Relaxed structures: LiCaInF6

In LiCaInF6, every In atom was replaced by Al or V. Each began in the structure of LiCaInF6, and the atoms and the lattice relaxed within its symmetry.

LiCaInF6 (P-31c), relaxed in LDA+U (SIESTA):
{"group": "P-31c", "cell": {"a": 5.23, "c": 9.561}, "sites": [["Ca", "2b", 0, 0, 0], ["F", "12i", 0.0133, 0.356, 0.1344], ["In", "2d", "1/3", "2/3", 0.75], ["Li", "2c", "1/3", "2/3", 0.25]]}

LiCaAlF6 (P-31c), relaxed in LDA+U (SIESTA):
{"group": "P-31c", "cell": {"a": 4.915, "c": 9.442}, "sites": [["Al", "2d", "1/3", "2/3", 0.75], ["Ca", "2b", 0, 0, 0], ["F", "12i", 0.023, 0.3741, 0.6414], ["Li", "2c", "1/3", "2/3", 0.25]]}

LiCaVF6 (P-31c), spin-polarized, relaxed in PBE (Quantum ESPRESSO):
{"group": "P-31c", "cell": {"a": 5.197, "c": 9.93}, "sites": [["Ca", "2b", 0, 0, 0], ["F", "12i", 0.0157, 0.3612, 0.6395], ["Li", "2c", "1/3", "2/3", 0.25], ["V", "2d", "1/3", "2/3", 0.75]]}

LiCaVF6 (P-31c), spin-polarized, relaxed in LDA+U (SIESTA):
{"group": "P-31c", "cell": {"a": 5.053, "c": 9.575}, "sites": [["Ca", "2b", 0, 0, 0], ["F", "12i", 0.008, 0.3595, 0.6378], ["Li", "2c", "1/3", "2/3", 0.25], ["V", "2d", "1/3", "2/3", 0.75]]}

LiCaVF6 (P-31c), held on the lattice of LiCaInF6, spin-polarized, relaxed in PBE (Quantum ESPRESSO):
{"group": "P-31c", "cell": {"a": 5.366, "c": 9.995}, "sites": [["Ca", "2b", 0, 0, 0], ["F", "12i", 0.0244, 0.3638, 0.6406], ["Li", "2c", "1/3", "2/3", 0.25], ["V", "2d", "1/3", "2/3", 0.75]]}

LiCaVF6 (P-31c), held on the lattice of LiCaInF6, spin-polarized, relaxed in LDA+U (SIESTA):
{"group": "P-31c", "cell": {"a": 5.23, "c": 9.561}, "sites": [["Ca", "2b", 0, 0, 0], ["F", "12i", 0.0167, 0.3612, 0.6389], ["Li", "2c", "1/3", "2/3", 0.25], ["V", "2d", "1/3", "2/3", 0.75]]}
